Relaxed structures: SiGe

In SiGe, every Ge atom was replaced by C or Sn. Each began in the structure of SiGe, and the atoms and the lattice relaxed within its symmetry.

SiGe (P4122), relaxed in r2SCAN (VASP):
{"group": "P4_122", "cell": {"a": 5.548, "c": 5.548}, "sites": [["Ge", "4b", 0.2443, 0.5, 0.25], ["Si", "4a", 0, 0.2447, 0]]}

SiGe (P4122), relaxed in LDA (GPAW):
{"group": "P4_122", "cell": {"a": 5.511, "c": 5.514}, "sites": [["Ge", "4b", 0.2446, 0.5, 0.25], ["Si", "4a", 0, 0.2445, 0]]}

SiGe (P4122), relaxed in MS2 (GPAW):
{"group": "P4_122", "cell": {"a": 5.549, "c": 5.549}, "sites": [["Ge", "4b", 0.2446, 0.5, 0.25], ["Si", "4a", 0, 0.2442, 0]]}

SiGe (P4122), relaxed in B1WC (VASP):
{"group": "P4_122", "cell": {"a": 5.517, "c": 5.519}, "sites": [["Ge", "4b", 0.2446, 0.5, 0.25], ["Si", "4a", 0, 0.245, 0]]}

SiGe (P4122), relaxed in HSE06 (VASP):
{"group": "P4_122", "cell": {"a": 5.548, "c": 5.547}, "sites": [["Ge", "4b", 0.2444, 0.5, 0.25], ["Si", "4a", 0, 0.2446, 0]]}

SiC (P4122), relaxed in r2SCAN (VASP):
{"group": "P4_122", "cell": {"a": 4.514, "c": 4.362}, "sites": [["C", "4b", 0.2947, 0.5, 0.25], ["Si", "4a", 0, 0.2967, 0]]}

SiC (P4122), relaxed in PBEsol (Quantum ESPRESSO):
{"group": "P4_122", "cell": {"a": 4.514, "c": 4.282}, "sites": [["C", "4b", 0.3046, 0.5, 0.25], ["Si", "4a", 0, 0.3001, 0]]}

SiC (P4122), relaxed in LDA (GPAW):
{"group": "P4_122", "cell": {"a": 4.491, "c": 4.257}, "sites": [["C", "4b", 0.3055, 0.5, 0.25], ["Si", "4a", 0, 0.3001, 0]]}

SiC (P4122), relaxed in B1WC (VASP):
{"group": "P4_122", "cell": {"a": 4.491, "c": 4.305}, "sites": [["C", "4b", 0.3002, 0.5, 0.25], ["Si", "4a", 0, 0.2986, 0]]}

SiC (P4122), relaxed in HSE06 (VASP):
{"group": "P4_122", "cell": {"a": 4.497, "c": 4.332}, "sites": [["C", "4b", 0.2977, 0.5, 0.25], ["Si", "4a", 0, 0.2978, 0]]}

SiSn (P4122), relaxed in r2SCAN (VASP):
{"group": "P4_122", "cell": {"a": 6.014, "c": 5.96}, "sites": [["Si", "4a", 0, 0.2261, 0], ["Sn", "4b", 0.228, 0.5, 0.25]]}

SiSn (P4122), relaxed in PBEsol (Quantum ESPRESSO):
{"group": "P4_122", "cell": {"a": 5.991, "c": 5.936}, "sites": [["Si", "4a", 0, 0.2258, 0], ["Sn", "4b", 0.2275, 0.5, 0.25]]}

SiSn (P4122), relaxed in LDA (GPAW):
{"group": "P4_122", "cell": {"a": 5.938, "c": 5.893}, "sites": [["Si", "4a", 0, 0.2266, 0], ["Sn", "4b", 0.2281, 0.5, 0.25]]}

SiSn (P4122), relaxed in MS2 (GPAW):
{"group": "P4_122", "cell": {"a": 5.995, "c": 5.935}, "sites": [["Si", "4a", 0, 0.2258, 0], ["Sn", "4b", 0.2289, 0.5, 0.25]]}

SiSn (P4122), relaxed in B1WC (VASP):
{"group": "P4_122", "cell": {"a": 5.964, "c": 5.913}, "sites": [["Si", "4a", 0, 0.2265, 0], ["Sn", "4b", 0.2281, 0.5, 0.25]]}

SiSn (P4122), relaxed in HSE06 (VASP):
{"group": "P4_122", "cell": {"a": 6.005, "c": 5.949}, "sites": [["Si", "4a", 0, 0.2265, 0], ["Sn", "4b", 0.2282, 0.5, 0.25]]}
